Relaxed structures: Sc5In2GaN8

A uniaxial stress strained Sc5In2GaN8 along [100]. Positive strain is tensile. Indices refer to the conventional cell of the ordered crystal (Cm). The atoms and the rest of the lattice relaxed, so that the only stress is the imposed one.

Sc5In2GaN8 (Cm), -0.75% uniaxial strain along [100], relaxed in PBEsol (VASP):
{"group": "Cm", "cell": {"a": 20.705, "b": 3.186, "c": 5.508, "beta": 95.65}, "sites": [["Ga", "2a", 0.4975, 0.5, 0.9965], ["In", "2a", 0.1236, 0, 0.3753], ["In", "2a", 0.2523, 0.5, 0.2485], ["N", "2a", 0.0559, 0.5, 0.1712], ["N", "2a", 0.0599, 0, 0.6926], ["N", "2a", 0.1855, 0, 0.0519], ["N", "2a", 0.1884, 0.5, 0.5736], ["N", "2a", 0.3155, 0.5, 0.929], ["N", "2a", 0.3167, 0, 0.4472], ["N", "2a", 0.4374, 0.5, 0.3156], ["N", "2a", 0.4395, 0, 0.8193], ["Sc", "2a", 0.0002, 0.5, 0.4986], ["Sc", "2a", 0.1224, 0.5, 0.8782], ["Sc", "2a", 0.2507, 0, 0.7484], ["Sc", "2a", 0.3771, 0.5, 0.6283], ["Sc", "2a", 0.3774, 0, 0.1257]]}

Sc5In2GaN8 (Cm), +0.75% uniaxial strain along [100], relaxed in PBEsol (VASP):
{"group": "Cm", "cell": {"a": 21.018, "b": 3.176, "c": 5.493, "beta": 95.83}, "sites": [["Ga", "2a", 0.4976, 0.5, 0.9969], ["In", "2a", 0.1236, 0, 0.3748], ["In", "2a", 0.2522, 0.5, 0.2486], ["N", "2a", 0.0557, 0.5, 0.1699], ["N", "2a", 0.0602, 0, 0.691], ["N", "2a", 0.1855, 0, 0.0518], ["N", "2a", 0.1886, 0.5, 0.5732], ["N", "2a", 0.3154, 0.5, 0.9294], ["N", "2a", 0.3167, 0, 0.4475], ["N", "2a", 0.4371, 0.5, 0.3171], ["N", "2a", 0.4396, 0, 0.8202], ["Sc", "2a", 0.0001, 0.5, 0.4988], ["Sc", "2a", 0.1225, 0.5, 0.8769], ["Sc", "2a", 0.2508, 0, 0.7485], ["Sc", "2a", 0.3771, 0.5, 0.6288], ["Sc", "2a", 0.3773, 0, 0.1267]]}

Sc5In2GaN8 (Cm), +1.5% uniaxial strain along [100], relaxed in PBEsol (VASP):
{"group": "Cm", "cell": {"a": 21.174, "b": 3.171, "c": 5.487, "beta": 95.94}, "sites": [["Ga", "2a", 0.4976, 0.5, 0.9972], ["In", "2a", 0.1237, 0, 0.3745], ["In", "2a", 0.2521, 0.5, 0.2487], ["N", "2a", 0.0555, 0.5, 0.1692], ["N", "2a", 0.0604, 0, 0.69], ["N", "2a", 0.1854, 0, 0.0517], ["N", "2a", 0.1887, 0.5, 0.573], ["N", "2a", 0.3154, 0.5, 0.9296], ["N", "2a", 0.3167, 0, 0.4476], ["N", "2a", 0.437, 0.5, 0.3178], ["N", "2a", 0.4397, 0, 0.8206], ["Sc", "2a", 0, 0.5, 0.499], ["Sc", "2a", 0.1226, 0.5, 0.8762], ["Sc", "2a", 0.2509, 0, 0.7485], ["Sc", "2a", 0.377, 0.5, 0.6291], ["Sc", "2a", 0.3773, 0, 0.1273]]}

Sc5In2GaN8 (Cm), +1.5% uniaxial strain along [100], other dimensions held, relaxed in PBEsol (VASP):
{"group": "Cm", "cell": {"a": 21.174, "b": 3.181, "c": 5.501, "beta": 95.82}, "sites": [["Ga", "2a", 0.4976, 0.5, 0.9974], ["In", "2a", 0.1237, 0, 0.3746], ["In", "2a", 0.2521, 0.5, 0.2487], ["N", "2a", 0.0556, 0.5, 0.1692], ["N", "2a", 0.0604, 0, 0.6899], ["N", "2a", 0.1854, 0, 0.0517], ["N", "2a", 0.1888, 0.5, 0.5731], ["N", "2a", 0.3154, 0.5, 0.9296], ["N", "2a", 0.3167, 0, 0.4477], ["N", "2a", 0.437, 0.5, 0.3176], ["N", "2a", 0.4397, 0, 0.8204], ["Sc", "2a", 0, 0.5, 0.499], ["Sc", "2a", 0.1225, 0.5, 0.8764], ["Sc", "2a", 0.2508, 0, 0.7486], ["Sc", "2a", 0.377, 0.5, 0.629], ["Sc", "2a", 0.3773, 0, 0.1272]]}
